Relaxed structures: Au3VSe4

In Au3VSe4, one Se atom in 16 was replaced by S, Cl or Sb. All runs used one cell of 32 atoms, in which the atoms and the lattice relaxed.

Au3VSe4 (P-43m), relaxed in vdW-DF3-opt1 (Quantum ESPRESSO):
{"group": "P-43m", "cell": {"a": 5.952}, "sites": [["Au", "3c", 0, 0.5, 0.5], ["Se", "4e", 0.263, 0.263, 0.737], ["V", "1b", 0.5, 0.5, 0.5]]}

Au3VSe4 (P-43m), relaxed in r2SCAN+D3(BJ)-ATM (our DFT code):
{"group": "P-43m", "cell": {"a": 5.969}, "sites": [["Au", "3c", 0, 0.5, 0.5], ["Se", "4e", 0.2652, 0.2652, 0.7348], ["V", "1b", 0.5, 0.5, 0.5]]}

S substituting for Se in Au3VSe4 (P-43m), 1 in 16, relaxed in r2SCAN (our DFT code):
{"group": "R3m", "cell": {"a": 16.92, "c": 10.456}, "sites": [["Au", "9b", 0.0831, 0.1663, 0.1662], ["Au", "9b", 0.1635, 0.0817, 0.8304], ["Au", "18c", 0.0011, 0.2518, 0.5004], ["S", "3a", 0, 0, 0.7852], ["Se", "9b", 0.0896, 0.1792, 0.4094], ["Se", "9b", 0.1564, 0.0782, 0.0766], ["Se", "9b", 0.167, 0.3341, 0.1015], ["Se", "18c", 0.0895, 0.413, 0.4101], ["V", "3a", 0, 0, 0.0006], ["V", "9b", 0.1674, 0.3349, 0.3328]]}

S substituting for Se in Au3VSe4 (P-43m), 1 in 16, relaxed in PBEsol (our DFT code):
{"group": "R3m", "cell": {"a": 16.726, "c": 10.338}, "sites": [["Au", "9b", 0.0832, 0.1664, 0.1662], ["Au", "9b", 0.1633, 0.0817, 0.8308], ["Au", "18c", 0.0012, 0.2517, 0.5003], ["S", "3a", 0, 0, 0.7828], ["Se", "9b", 0.0886, 0.1772, 0.4102], ["Se", "9b", 0.1582, 0.0791, 0.0774], ["Se", "9b", 0.167, 0.334, 0.0989], ["Se", "18c", 0.0887, 0.4138, 0.4109], ["V", "3a", 0, 0, 0.0005], ["V", "9b", 0.1673, 0.3347, 0.3328]]}

S substituting for Se in Au3VSe4 (P-43m), 1 in 16, relaxed in r2SCAN+D3(BJ)-ATM (our DFT code):
{"group": "R3m", "cell": {"a": 16.797, "c": 10.383}, "sites": [["Au", "9b", 0.0831, 0.1662, 0.1662], ["Au", "9b", 0.1637, 0.0818, 0.8304], ["Au", "18c", 0.0012, 0.2519, 0.5004], ["S", "3a", 0, 0, 0.7837], ["Se", "9b", 0.0888, 0.1776, 0.4102], ["Se", "9b", 0.1581, 0.079, 0.0773], ["Se", "9b", 0.167, 0.3341, 0.0993], ["Se", "18c", 0.0887, 0.4138, 0.4108], ["V", "3a", 0, 0, 0.0007], ["V", "9b", 0.1674, 0.3348, 0.3328]]}

S substituting for Se in Au3VSe4 (P-43m), 1 in 16, relaxed in HSE06 (our DFT code):
{"group": "R3m", "cell": {"a": 17.042, "c": 10.531}, "sites": [["Au", "9b", 0.0832, 0.1665, 0.1661], ["Au", "9b", 0.1636, 0.0818, 0.8309], ["Au", "18c", 0.0012, 0.2516, 0.5004], ["S", "3a", 0, 0, 0.7889], ["Se", "9b", 0.0909, 0.1819, 0.4079], ["Se", "9b", 0.1532, 0.0766, 0.0752], ["Se", "9b", 0.1671, 0.3341, 0.1062], ["Se", "18c", 0.0911, 0.4112, 0.4085], ["V", "3a", 0, 0, 0.0002], ["V", "9b", 0.1673, 0.3345, 0.3329]]}

Cl substituting for Se in Au3VSe4 (P-43m), 1 in 16, spin-polarized, relaxed in r2SCAN (our DFT code):
{"group": "R3m", "cell": {"a": 17.348, "c": 10.353}, "sites": [["Au", "9b", 0.0871, 0.1741, 0.6566], ["Au", "9b", 0.2124, 0.1062, 0.369], ["Au", "18c", 0.0863, 0.4169, 0.6555], ["Cl", "3a", 0, 0, 0.3087], ["Se", "9b", 0.0904, 0.1808, 0.9042], ["Se", "9b", 0.1564, 0.0782, 0.5907], ["Se", "9b", 0.1676, 0.3352, 0.5899], ["Se", "18c", 0.0889, 0.4064, 0.9044], ["V", "3a", 0, 0, 0.5242], ["V", "9b", 0.0013, 0.5007, 0.4922]]}

Cl substituting for Se in Au3VSe4 (P-43m), 1 in 16, spin-polarized, relaxed in PBEsol (our DFT code):
{"group": "R3m", "cell": {"a": 17.116, "c": 10.276}, "sites": [["Au", "9b", 0.0862, 0.1724, 0.6579], ["Au", "9b", 0.2096, 0.1048, 0.3644], ["Au", "18c", 0.0863, 0.4173, 0.6567], ["Cl", "3a", 0, 0, 0.3119], ["Se", "9b", 0.0893, 0.1786, 0.905], ["Se", "9b", 0.1578, 0.0789, 0.5896], ["Se", "9b", 0.1673, 0.3345, 0.5886], ["Se", "18c", 0.0873, 0.4071, 0.9048], ["V", "3a", 0, 0, 0.5265], ["V", "9b", 0.0015, 0.5008, 0.4919]]}

Sb substituting for Se in Au3VSe4 (P-43m), 1 in 16, relaxed in r2SCAN (our DFT code):
{"group": "R3m", "cell": {"a": 17.114, "c": 10.371}, "sites": [["Au", "9b", 0.0825, 0.1651, 0.6702], ["Au", "9b", 0.1602, 0.0801, 0.3301], ["Au", "18c", 0.0852, 0.4169, 0.6669], ["Sb", "3a", 0, 0, 0.2269], ["Se", "9b", 0.0025, 0.5013, 0.2697], ["Se", "9b", 0.0884, 0.1768, 0.915], ["Se", "9b", 0.1534, 0.0767, 0.5775], ["Se", "18c", 0.0907, 0.4085, 0.9128], ["V", "3a", 0, 0, 0.4999], ["V", "9b", 0.0031, 0.5015, 0.5024]]}

Sb substituting for Se in Au3VSe4 (P-43m), 1 in 16, relaxed in PBEsol (our DFT code):
{"group": "R3m", "cell": {"a": 16.914, "c": 10.244}, "sites": [["Au", "9b", 0.0826, 0.1652, 0.6702], ["Au", "9b", 0.1607, 0.0804, 0.3301], ["Au", "18c", 0.0849, 0.4168, 0.667], ["Sb", "3a", 0, 0, 0.2213], ["Se", "9b", 0.0025, 0.5012, 0.2672], ["Se", "9b", 0.0875, 0.1751, 0.9163], ["Se", "9b", 0.1549, 0.0774, 0.5782], ["Se", "18c", 0.09, 0.4097, 0.9138], ["V", "3a", 0, 0, 0.4995], ["V", "9b", 0.0029, 0.5014, 0.5027]]}

Sb substituting for Se in Au3VSe4 (P-43m), 1 in 16, relaxed in vdW-DF3-opt1 (Quantum ESPRESSO):
{"group": "R3m", "cell": {"a": 16.929, "c": 10.247}, "sites": [["Au", "9b", 0.0827, 0.1653, 0.1703], ["Au", "9b", 0.157, 0.0785, 0.8295], ["Au", "18c", 0.0845, 0.4165, 0.1676], ["Sb", "3a", 0, 0, 0.7099], ["Se", "9b", 0.0022, 0.5011, 0.7654], ["Se", "9b", 0.087, 0.174, 0.4173], ["Se", "9b", 0.1562, 0.0781, 0.0787], ["Se", "18c", 0.0902, 0.4108, 0.4153], ["V", "3a", 0, 0, 0.0002], ["V", "9b", 0.0026, 0.5013, 0.003]]}

Sb substituting for Se in Au3VSe4 (P-43m), 1 in 16, relaxed in r2SCAN+D3(BJ)-ATM (our DFT code):
{"group": "R3m", "cell": {"a": 16.993, "c": 10.281}, "sites": [["Au", "9b", 0.0826, 0.1652, 0.6701], ["Au", "9b", 0.1599, 0.08, 0.3298], ["Au", "18c", 0.0853, 0.4169, 0.6669], ["Sb", "3a", 0, 0, 0.2226], ["Se", "9b", 0.0025, 0.5012, 0.2673], ["Se", "9b", 0.0877, 0.1754, 0.9159], ["Se", "9b", 0.1548, 0.0774, 0.5782], ["Se", "18c", 0.0901, 0.4093, 0.914], ["V", "3a", 0, 0, 0.4999], ["V", "9b", 0.0029, 0.5015, 0.5027]]}
